Relaxed structures: SrCaS2O8

A uniaxial stress strained SrCaS2O8 along [0001]. Positive strain is tensile. Indices refer to the conventional cell of the ordered crystal (R-3). The atoms and the rest of the lattice relaxed, so that the only stress is the imposed one.

SrCaS2O8 (R-3), relaxed in HSE06 (VASP):
{"group": "R-3", "cell": {"a": 4.975, "c": 21.995}, "sites": [["Ca", "3b", 0, 0, 0.5], ["O", "6c", 0, 0, 0.3208], ["O", "18f", 0.0224, 0.7326, 0.7673], ["S", "6c", 0, 0, 0.2541], ["Sr", "3a", 0, 0, 0]]}

SrCaS2O8 (R-3), -1.6% uniaxial strain along [0001], relaxed in HSE06 (VASP):
{"group": "R-3", "cell": {"a": 4.997, "c": 21.646}, "sites": [["Ca", "3b", 0, 0, 0.5], ["O", "6c", 0, 0, 0.3221], ["O", "18f", 0.024, 0.7347, 0.7674], ["S", "6c", 0, 0, 0.2545], ["Sr", "3a", 0, 0, 0]]}

SrCaS2O8 (R-3), -1.6% uniaxial strain along [0001], relaxed in PBEsol (VASP):
{"group": "R-3", "cell": {"a": 4.967, "c": 21.342}, "sites": [["Ca", "3b", 0, 0, 0.5], ["O", "6c", 0, 0, 0.3245], ["O", "18f", 0.0294, 0.297, 0.7675], ["S", "6c", 0, 0, 0.255], ["Sr", "3a", 0, 0, 0]]}

SrCaS2O8 (R-3), -1.6% uniaxial strain along [0001], relaxed in r2SCAN (VASP):
{"group": "R-3", "cell": {"a": 4.981, "c": 21.382}, "sites": [["Ca", "3b", 0, 0, 0.5], ["O", "6c", 0, 0, 0.3239], ["O", "18f", 0.0295, 0.2944, 0.7674], ["S", "6c", 0, 0, 0.2549], ["Sr", "3a", 0, 0, 0]]}

SrCaS2O8 (R-3), -0.8% uniaxial strain along [0001], relaxed in HSE06 (VASP):
{"group": "R-3", "cell": {"a": 4.986, "c": 21.822}, "sites": [["Ca", "3b", 0, 0, 0.5], ["O", "6c", 0, 0, 0.3214], ["O", "18f", 0.0232, 0.7336, 0.7673], ["S", "6c", 0, 0, 0.2543], ["Sr", "3a", 0, 0, 0]]}

SrCaS2O8 (R-3), -0.8% uniaxial strain along [0001], relaxed in PBEsol (VASP):
{"group": "R-3", "cell": {"a": 4.956, "c": 21.516}, "sites": [["Ca", "3b", 0, 0, 0.5], ["O", "6c", 0, 0, 0.3239], ["O", "18f", 0.0284, 0.7311, 0.7674], ["S", "6c", 0, 0, 0.2549], ["Sr", "3a", 0, 0, 0]]}

SrCaS2O8 (R-3), -0.8% uniaxial strain along [0001], relaxed in r2SCAN (VASP):
{"group": "R-3", "cell": {"a": 4.969, "c": 21.556}, "sites": [["Ca", "3b", 0, 0, 0.5], ["O", "6c", 0, 0, 0.3232], ["O", "18f", 0.0286, 0.734, 0.7673], ["S", "6c", 0, 0, 0.2548], ["Sr", "3a", 0, 0, 0]]}

SrCaS2O8 (R-3), +0.8% uniaxial strain along [0001], relaxed in HSE06 (VASP):
{"group": "R-3", "cell": {"a": 4.965, "c": 22.174}, "sites": [["Ca", "3b", 0, 0, 0.5], ["O", "6c", 0, 0, 0.3201], ["O", "18f", 0.0214, 0.7314, 0.7673], ["S", "6c", 0, 0, 0.2539], ["Sr", "3a", 0, 0, 0]]}

SrCaS2O8 (R-3), +0.8% uniaxial strain along [0001], relaxed in PBEsol (VASP):
{"group": "R-3", "cell": {"a": 4.933, "c": 21.863}, "sites": [["Ca", "3b", 0, 0, 0.5], ["O", "6c", 0, 0, 0.3225], ["O", "18f", 0.0266, 0.7288, 0.7673], ["S", "6c", 0, 0, 0.2546], ["Sr", "3a", 0, 0, 0]]}

SrCaS2O8 (R-3), +0.8% uniaxial strain along [0001], relaxed in r2SCAN (VASP):
{"group": "R-3", "cell": {"a": 4.947, "c": 21.903}, "sites": [["Ca", "3b", 0, 0, 0.5], ["O", "6c", 0, 0, 0.3219], ["O", "18f", 0.0268, 0.2952, 0.7672], ["S", "6c", 0, 0, 0.2545], ["Sr", "3a", 0, 0, 0]]}

SrCaS2O8 (R-3), +1.6% uniaxial strain along [0001], relaxed in HSE06 (VASP):
{"group": "R-3", "cell": {"a": 4.954, "c": 22.35}, "sites": [["Ca", "3b", 0, 0, 0.5], ["O", "6c", 0, 0, 0.3194], ["O", "18f", 0.0206, 0.7304, 0.7673], ["S", "6c", 0, 0, 0.2538], ["Sr", "3a", 0, 0, 0]]}

SrCaS2O8 (R-3), +1.6% uniaxial strain along [0001], relaxed in PBEsol (VASP):
{"group": "R-3", "cell": {"a": 4.923, "c": 22.036}, "sites": [["Ca", "3b", 0, 0, 0.5], ["O", "6c", 0, 0, 0.3219], ["O", "18f", 0.0256, 0.298, 0.7672], ["S", "6c", 0, 0, 0.2544], ["Sr", "3a", 0, 0, 0]]}

SrCaS2O8 (R-3), +1.6% uniaxial strain along [0001], relaxed in r2SCAN (VASP):
{"group": "R-3", "cell": {"a": 4.936, "c": 22.077}, "sites": [["Ca", "3b", 0, 0, 0.5], ["O", "6c", 0, 0, 0.3213], ["O", "18f", 0.0258, 0.7304, 0.7671], ["S", "6c", 0, 0, 0.2544], ["Sr", "3a", 0, 0, 0]]}

SrCaS2O8 (R-3), +1.6% uniaxial strain along [0001], other dimensions held, relaxed in HSE06 (VASP):
{"group": "R-3", "cell": {"a": 4.975, "c": 22.35}, "sites": [["Ca", "3b", 0, 0, 0.5], ["O", "6c", 0, 0, 0.3194], ["O", "18f", 0.0197, 0.7309, 0.7674], ["S", "6c", 0, 0, 0.2537], ["Sr", "3a", 0, 0, 0]]}

SrCaS2O8 (R-3), +1.6% uniaxial strain along [0001], other dimensions held, relaxed in PBEsol (VASP):
{"group": "R-3", "cell": {"a": 4.944, "c": 22.036}, "sites": [["Ca", "3b", 0, 0, 0.5], ["O", "6c", 0, 0, 0.3219], ["O", "18f", 0.0246, 0.2965, 0.7673], ["S", "6c", 0, 0, 0.2544], ["Sr", "3a", 0, 0, 0]]}

SrCaS2O8 (R-3), +1.6% uniaxial strain along [0001], other dimensions held, relaxed in r2SCAN (VASP):
{"group": "R-3", "cell": {"a": 4.959, "c": 22.077}, "sites": [["Ca", "3b", 0, 0, 0.5], ["O", "6c", 0, 0, 0.3213], ["O", "18f", 0.0248, 0.2938, 0.7672], ["S", "6c", 0, 0, 0.2544], ["Sr", "3a", 0, 0, 0]]}
